Relaxed structures: Co2NiAl5

A uniaxial stress strained Co2NiAl5 along [100]. Positive strain is tensile. The atoms and the rest of the lattice relaxed, so that the only stress is the imposed one.

Co2NiAl5 (I4mm), relaxed in r2SCAN (VASP):
{"group": "I4mm", "cell": {"a": 3.997, "c": 12.357}, "sites": [["Al", "2a", 0, 0, 0.1268], ["Al", "4b", 0, 0.5, 0.2611], ["Al", "4b", 0, 0.5, 0.4896], ["Co", "2a", 0, 0, 0.3762], ["Co", "2a", 0, 0, 0.6214], ["Ni", "2a", 0, 0, 0.8742]]}

Co2NiAl5 (I4mm), relaxed in PBEsol (VASP):
{"group": "I4mm", "cell": {"a": 3.975, "c": 12.571}, "sites": [["Al", "2a", 0, 0, 0.1264], ["Al", "4b", 0, 0.5, 0.2617], ["Al", "4b", 0, 0.5, 0.4891], ["Co", "2a", 0, 0, 0.3768], ["Co", "2a", 0, 0, 0.6208], ["Ni", "2a", 0, 0, 0.8744]]}

Co2NiAl5 (I4mm), relaxed in vdW-DF3-opt2 (Quantum ESPRESSO):
{"group": "I4mm", "cell": {"a": 3.936, "c": 12.958}, "sites": [["Al", "2a", 0, 0, 0.1259], ["Al", "4b", 0, 0.5, 0.2618], ["Al", "4b", 0, 0.5, 0.489], ["Co", "2a", 0, 0, 0.3769], ["Co", "2a", 0, 0, 0.6207], ["Ni", "2a", 0, 0, 0.8748]]}

Co2NiAl5 (I4mm), -2.4% uniaxial strain along [100], relaxed in r2SCAN (VASP):
{"group": "Imm2", "cell": {"a": 3.902, "b": 3.936, "c": 12.853}, "sites": [["Al", "2a", 0, 0, 0.1259], ["Al", "2b", 0, 0.5, 0.2613], ["Al", "2b", 0, 0.5, 0.489], ["Al", "2b", 0, 0.5, 0.7619], ["Al", "2b", 0, 0.5, 0.9894], ["Co", "2a", 0, 0, 0.3768], ["Co", "2a", 0, 0, 0.6208], ["Ni", "2a", 0, 0, 0.875]]}

Co2NiAl5 (I4mm), -2.4% uniaxial strain along [100], relaxed in PBEsol (VASP):
{"group": "Imm2", "cell": {"a": 3.879, "b": 3.924, "c": 13.026}, "sites": [["Al", "2a", 0, 0, 0.1257], ["Al", "2b", 0, 0.5, 0.2616], ["Al", "2b", 0, 0.5, 0.4885], ["Al", "2b", 0, 0.5, 0.7624], ["Al", "2b", 0, 0.5, 0.9891], ["Co", "2a", 0, 0, 0.3769], ["Co", "2a", 0, 0, 0.6209], ["Ni", "2a", 0, 0, 0.875]]}

Co2NiAl5 (I4mm), -1.2% uniaxial strain along [100], relaxed in r2SCAN (VASP):
{"group": "Imm2", "cell": {"a": 3.95, "b": 3.966, "c": 12.606}, "sites": [["Al", "2a", 0, 0, 0.1263], ["Al", "2b", 0, 0.5, 0.2613], ["Al", "2b", 0, 0.5, 0.4893], ["Al", "2b", 0, 0.5, 0.7615], ["Al", "2b", 0, 0.5, 0.9895], ["Co", "2a", 0, 0, 0.3767], ["Co", "2a", 0, 0, 0.6207], ["Ni", "2a", 0, 0, 0.8748]]}

Co2NiAl5 (I4mm), +1.2% uniaxial strain along [100], relaxed in r2SCAN (VASP):
{"group": "Imm2", "cell": {"a": 4.026, "b": 4.046, "c": 12.121}, "sites": [["Al", "2a", 0, 0, 0.8726], ["Al", "2b", 0, 0.5, 0.0097], ["Al", "2b", 0, 0.5, 0.2393], ["Al", "2b", 0, 0.5, 0.51], ["Al", "2b", 0, 0.5, 0.7397], ["Co", "2a", 0, 0, 0.3775], ["Co", "2a", 0, 0, 0.6246], ["Ni", "2a", 0, 0, 0.1265]]}

Co2NiAl5 (I4mm), +1.2% uniaxial strain along [100], relaxed in PBEsol (VASP):
{"group": "Imm2", "cell": {"a": 4.002, "b": 4.022, "c": 12.343}, "sites": [["Al", "2a", 0, 0, 0.8731], ["Al", "2b", 0, 0.5, 0.0105], ["Al", "2b", 0, 0.5, 0.2385], ["Al", "2b", 0, 0.5, 0.5108], ["Al", "2b", 0, 0.5, 0.7388], ["Co", "2a", 0, 0, 0.3784], ["Co", "2a", 0, 0, 0.6237], ["Ni", "2a", 0, 0, 0.1262]]}

Co2NiAl5 (I4mm), +2.4% uniaxial strain along [100], relaxed in r2SCAN (VASP):
{"group": "Imm2", "cell": {"a": 4.042, "b": 4.094, "c": 11.963}, "sites": [["Al", "2a", 0, 0, 0.8724], ["Al", "2b", 0, 0.5, 0.009], ["Al", "2b", 0, 0.5, 0.2395], ["Al", "2b", 0, 0.5, 0.5098], ["Al", "2b", 0, 0.5, 0.7404], ["Co", "2a", 0, 0, 0.3771], ["Co", "2a", 0, 0, 0.6251], ["Ni", "2a", 0, 0, 0.1267]]}

Co2NiAl5 (I4mm), +2.4% uniaxial strain along [100], relaxed in PBEsol (VASP):
{"group": "Imm2", "cell": {"a": 4.026, "b": 4.07, "c": 12.142}, "sites": [["Al", "2a", 0, 0, 0.8726], ["Al", "2b", 0, 0.5, 0.0099], ["Al", "2b", 0, 0.5, 0.2387], ["Al", "2b", 0, 0.5, 0.5106], ["Al", "2b", 0, 0.5, 0.7396], ["Co", "2a", 0, 0, 0.3776], ["Co", "2a", 0, 0, 0.6244], ["Ni", "2a", 0, 0, 0.1267]]}

Co2NiAl5 (I4mm), +2.4% uniaxial strain along [100], relaxed in vdW-DF3-opt2 (Quantum ESPRESSO):
{"group": "Imm2", "cell": {"a": 3.994, "b": 4.031, "c": 12.484}, "sites": [["Al", "2a", 0, 0, 0.8732], ["Al", "2b", 0, 0.5, 0.0104], ["Al", "2b", 0, 0.5, 0.2382], ["Al", "2b", 0, 0.5, 0.511], ["Al", "2b", 0, 0.5, 0.7389], ["Co", "2a", 0, 0, 0.3792], ["Co", "2a", 0, 0, 0.6233], ["Ni", "2a", 0, 0, 0.126]]}

Co2NiAl5 (I4mm), +2.4% uniaxial strain along [100], other dimensions held, relaxed in r2SCAN (VASP):
{"group": "Imm2", "cell": {"a": 3.998, "b": 4.094, "c": 12.351}, "sites": [["Al", "2a", 0, 0, 0.8728], ["Al", "2b", 0, 0.5, 0.0098], ["Al", "2b", 0, 0.5, 0.2378], ["Al", "2b", 0, 0.5, 0.5113], ["Al", "2b", 0, 0.5, 0.7397], ["Co", "2a", 0, 0, 0.3783], ["Co", "2a", 0, 0, 0.6239], ["Ni", "2a", 0, 0, 0.1264]]}

Co2NiAl5 (I4mm), +2.4% uniaxial strain along [100], other dimensions held, relaxed in PBEsol (VASP):
{"group": "Imm2", "cell": {"a": 3.975, "b": 4.07, "c": 12.571}, "sites": [["Al", "2a", 0, 0, 0.8733], ["Al", "2b", 0, 0.5, 0.0105], ["Al", "2b", 0, 0.5, 0.237], ["Al", "2b", 0, 0.5, 0.512], ["Al", "2b", 0, 0.5, 0.7389], ["Co", "2a", 0, 0, 0.3793], ["Co", "2a", 0, 0, 0.623], ["Ni", "2a", 0, 0, 0.126]]}
